Hf2Pt3Al (R-3m)

Hf2Pt3Al was modelled from Sc2Pt3Al (R-3m) by replacing Sc by Hf.

Method
Our DFT code relaxed the cell in r2SCAN, with our DFT code's soft PAW datasets, plane waves to 500 eV, Gaussian smearing of 0.1 eV. A copy was also relaxed with the hybrid HSE06 (our DFT code).

Computing times, on virtual CPUs of a shared AMD EPYC server
Method | k-points | One run
r2SCAN (our DFT code) | 9×9×9 | 76 s on 1 CPU
r2SCAN (VASP) | 9×9×9 | not given
r2SCAN+D3(BJ) (our DFT code) | 9×9×9 | 57 s on 1 CPU
rMS-RPBEl (VASP) | 9×9×9 | not given
HSE06 (our DFT code) | 7×7×7 | 53 s on 6 CPUs
HSE12s+SOC (our DFT code) | 7×7×7 | 3.4 min on 16 CPUs
One run is the wall time to compute the 6-atom cell from scratch, at fixed geometry with those k-points, plus any analysis of its bands, orbitals and charges, which differs between methods.

A machine-learned potential finds that this structure, once disturbed, distorts and gains at least 17 meV per atom. The plasma energy is the unscreened one, from the bands' slopes on the Fermi surface, which was sampled on a fine grid of its own, and not on the k-mesh. It is not the plasmon's energy, which is shifted by transitions between bands. Among metals that have been measured, Drude fits to optical data mostly come within 10% of such values for simple and noble metals. They are up to about 40% lower for transition metals and their compounds, and lower still for strongly correlated ones. The mean over directions is a root mean square. Spin-orbit coupling can matter with Hf and Pt: in tests on metals with 5d elements, it lowered the plasma energy by 5% typically and 17% at most. The product ρλ of resistivity and mean free path follows from the Fermi surface alone, which was sampled on a fine grid of its own, and not on the k-mesh. It assumes one mean free path λ for all electrons, and gives neither ρ nor λ by itself. The smaller it is, the less resistivity a thin film's or wire's surfaces add. As a guide to real films it is rough: among metals that have been measured, fits to resistivity against thickness match it for some, and are larger for most, at times tenfold. The mean over directions is a harmonic one. Spin-orbit coupling can matter with Hf and Pt: in tests on W and Pt, it raised ρλ by 10 to 25%. HSE06 tends to make a metal's bands too wide and its moments too large, so a GGA is often nearer to measurement.

Structure
data_Hf2Pt3Al
_symmetry_space_group_name_H-M 'R-3m'
_symmetry_Int_Tables_number 166
_cell_length_a 5.326
_cell_length_b 5.326
_cell_length_c 12.311
_cell_angle_alpha 90
_cell_angle_beta 90
_cell_angle_gamma 120
loop_
_atom_site_label
_atom_site_fract_x
_atom_site_fract_y
_atom_site_fract_z
Al1 0 0 0
Hf1 0 0 0.3721
Pt1 0 0.5 0.5

Stability
At 0 K, PBEsol in our DFT code finds it unstable, with imaginary vibration at the zone centre (down to 36i cm⁻¹).

Properties
Property | r2SCAN | HSE06
Formation energy (eV/atom) | −1.010 | −1.092
Volume per atom (Å³) | 16.80 | 16.79
Drude plasma energy (mean over directions), in eV | 3.21 | n/a
Resistivity times mean free path, ρλ (mean over directions), in 10⁻¹⁶ Ω m² | 15.8 | n/a

It has no band gap in r2SCAN. It has none in HSE06 or HSE12s+SOC either.